Relaxed structures: IrCoCu2Al4

In IrCoCu2Al4, every Co atom was replaced by Ru, Ag or Pt. Each began in the structure of IrCoCu2Al4, and the atoms and the lattice relaxed within its symmetry.

IrCoCu2Al4 (Cmm2), relaxed in r2SCAN (our DFT code):
{"group": "Cmm2", "cell": {"a": 5.019, "b": 7.961, "c": 5.108}, "sites": [["Al", "2a", 0, 0, 0.1777], ["Al", "2b", 0, 0.5, 0.8286], ["Al", "4c", 0.25, 0.25, 0.4916], ["Co", "2b", 0, 0.5, 0.3244], ["Cu", "4c", 0.25, 0.25, 0.0038], ["Ir", "2a", 0, 0, 0.6785]]}

IrCoCu2Al4 (Cmm2), relaxed in mBEEF (VASP):
{"group": "Cmm2", "cell": {"a": 5.003, "b": 7.937, "c": 5.072}, "sites": [["Al", "2a", 0, 0, 0.1757], ["Al", "2b", 0, 0.5, 0.8291], ["Al", "4c", 0.25, 0.25, 0.4921], ["Co", "2b", 0, 0.5, 0.325], ["Cu", "4c", 0.25, 0.25, 0.0043], ["Ir", "2a", 0, 0, 0.6776]]}

IrCoCu2Al4 (Cmm2), relaxed in r2SCAN+SOC (our DFT code):
{"group": "Cmm2", "cell": {"a": 5.02, "b": 7.96, "c": 5.11}, "sites": [["Al", "2a", 0, 0, 0.1778], ["Al", "2b", 0, 0.5, 0.8286], ["Al", "4c", 0.25, 0.25, 0.4916], ["Co", "2b", 0, 0.5, 0.3242], ["Cu", "4c", 0.25, 0.25, 0.0037], ["Ir", "2a", 0, 0, 0.6787]]}

IrRuCu2Al4 (Cmm2), relaxed in PBEsol (our DFT code):
{"group": "Cmm2", "cell": {"a": 5.07, "b": 8.078, "c": 5.143}, "sites": [["Al", "2a", 0, 0, 0.1767], ["Al", "2b", 0, 0.5, 0.8244], ["Al", "4c", 0.25, 0.25, 0.4973], ["Cu", "4c", 0.25, 0.25, 0.0016], ["Ir", "2a", 0, 0, 0.6823], ["Ru", "2b", 0, 0.5, 0.3188]]}

IrRuCu2Al4 (Cmm2), relaxed in mBEEF (VASP):
{"group": "Cmm2", "cell": {"a": 5.06, "b": 8.065, "c": 5.119}, "sites": [["Al", "2a", 0, 0, 0.1757], ["Al", "2b", 0, 0.5, 0.8251], ["Al", "4c", 0.25, 0.25, 0.4977], ["Cu", "4c", 0.25, 0.25, 0.0011], ["Ir", "2a", 0, 0, 0.6815], ["Ru", "2b", 0, 0.5, 0.3201]]}

IrRuCu2Al4 (Cmm2), relaxed in r2SCAN+SOC (our DFT code):
{"group": "Cmm2", "cell": {"a": 5.079, "b": 8.089, "c": 5.15}, "sites": [["Al", "2a", 0, 0, 0.1771], ["Al", "2b", 0, 0.5, 0.8239], ["Al", "4c", 0.25, 0.25, 0.4974], ["Cu", "4c", 0.25, 0.25, 0.0016], ["Ir", "2a", 0, 0, 0.6822], ["Ru", "2b", 0, 0.5, 0.3187]]}

IrAgCu2Al4 (Cmm2), relaxed in PBEsol (our DFT code):
{"group": "Cmm2", "cell": {"a": 5.383, "b": 7.767, "c": 5.307}, "sites": [["Ag", "2b", 0, 0.5, 0.2708], ["Al", "2a", 0, 0, 0.199], ["Al", "2b", 0, 0.5, 0.7905], ["Al", "4c", 0.25, 0.25, 0.5124], ["Cu", "4c", 0.25, 0.25, 0.0022], ["Ir", "2a", 0, 0, 0.7106]]}

IrAgCu2Al4 (Cmm2), relaxed in mBEEF (VASP):
{"group": "Cmm2", "cell": {"a": 5.352, "b": 7.76, "c": 5.286}, "sites": [["Ag", "2b", 0, 0.5, 0.2755], ["Al", "2a", 0, 0, 0.196], ["Al", "2b", 0, 0.5, 0.7944], ["Al", "4c", 0.25, 0.25, 0.5128], ["Cu", "4c", 0.25, 0.25, 0], ["Ir", "2a", 0, 0, 0.7086]]}

IrAgCu2Al4 (Cmm2), relaxed in r2SCAN+SOC (our DFT code):
{"group": "Cmm2", "cell": {"a": 5.383, "b": 7.8, "c": 5.318}, "sites": [["Ag", "2b", 0, 0.5, 0.2696], ["Al", "2a", 0, 0, 0.2001], ["Al", "2b", 0, 0.5, 0.7887], ["Al", "4c", 0.25, 0.25, 0.5133], ["Cu", "4c", 0.25, 0.25, 0.0023], ["Ir", "2a", 0, 0, 0.7104]]}

IrPtCu2Al4 (Cmm2), relaxed in PBEsol (our DFT code):
{"group": "Cmm2", "cell": {"a": 5.237, "b": 7.848, "c": 5.249}, "sites": [["Al", "2a", 0, 0, 0.1889], ["Al", "2b", 0, 0.5, 0.8107], ["Al", "4c", 0.25, 0.25, 0.5034], ["Cu", "4c", 0.25, 0.25, 0.9988], ["Ir", "2a", 0, 0, 0.7011], ["Pt", "2b", 0, 0.5, 0.2949]]}

IrPtCu2Al4 (Cmm2), relaxed in mBEEF (VASP):
{"group": "Cmm2", "cell": {"a": 5.223, "b": 7.817, "c": 5.218}, "sites": [["Al", "2a", 0, 0, 0.1879], ["Al", "2b", 0, 0.5, 0.8109], ["Al", "4c", 0.25, 0.25, 0.5032], ["Cu", "4c", 0.25, 0.25, 0.9995], ["Ir", "2a", 0, 0, 0.7], ["Pt", "2b", 0, 0.5, 0.2958]]}

IrPtCu2Al4 (Cmm2), relaxed in r2SCAN+SOC (our DFT code):
{"group": "Cmm2", "cell": {"a": 5.246, "b": 7.857, "c": 5.256}, "sites": [["Al", "2a", 0, 0, 0.19], ["Al", "2b", 0, 0.5, 0.8097], ["Al", "4c", 0.25, 0.25, 0.5034], ["Cu", "4c", 0.25, 0.25, 0.9988], ["Ir", "2a", 0, 0, 0.7017], ["Pt", "2b", 0, 0.5, 0.2943]]}

IrAgCu2Al4 (Cmm2), held on the lattice of IrCoCu2Al4, relaxed in r2SCAN (our DFT code):
{"group": "Cmm2", "cell": {"a": 5.019, "b": 7.961, "c": 5.108}, "sites": [["Ag", "2b", 0, 0.5, 0.2796], ["Al", "2a", 0, 0, 0.1929], ["Al", "2b", 0, 0.5, 0.7945], ["Al", "4c", 0.25, 0.25, 0.5117], ["Cu", "4c", 0.25, 0.25, 0.0038], ["Ir", "2a", 0, 0, 0.7018]]}

IrAgCu2Al4 (Cmm2), held on the lattice of IrCoCu2Al4, relaxed in PBEsol (our DFT code):
{"group": "Cmm2", "cell": {"a": 5.017, "b": 7.951, "c": 5.102}, "sites": [["Ag", "2b", 0, 0.5, 0.2802], ["Al", "2a", 0, 0, 0.1926], ["Al", "2b", 0, 0.5, 0.7955], ["Al", "4c", 0.25, 0.25, 0.5112], ["Cu", "4c", 0.25, 0.25, 0.0035], ["Ir", "2a", 0, 0, 0.7023]]}

IrAgCu2Al4 (Cmm2), held on the lattice of IrCoCu2Al4, relaxed in mBEEF (VASP):
{"group": "Cmm2", "cell": {"a": 5.002, "b": 7.935, "c": 5.073}, "sites": [["Ag", "2b", 0, 0.5, 0.284], ["Al", "2a", 0, 0, 0.1887], ["Al", "2b", 0, 0.5, 0.7984], ["Al", "4c", 0.25, 0.25, 0.511], ["Cu", "4c", 0.25, 0.25, 0.0039], ["Ir", "2a", 0, 0, 0.6992]]}

IrAgCu2Al4 (Cmm2), held on the lattice of IrCoCu2Al4, relaxed in r2SCAN+SOC (our DFT code):
{"group": "Cmm2", "cell": {"a": 5.02, "b": 7.96, "c": 5.11}, "sites": [["Ag", "2b", 0, 0.5, 0.2795], ["Al", "2a", 0, 0, 0.1931], ["Al", "2b", 0, 0.5, 0.7945], ["Al", "4c", 0.25, 0.25, 0.5117], ["Cu", "4c", 0.25, 0.25, 0.0037], ["Ir", "2a", 0, 0, 0.7022]]}
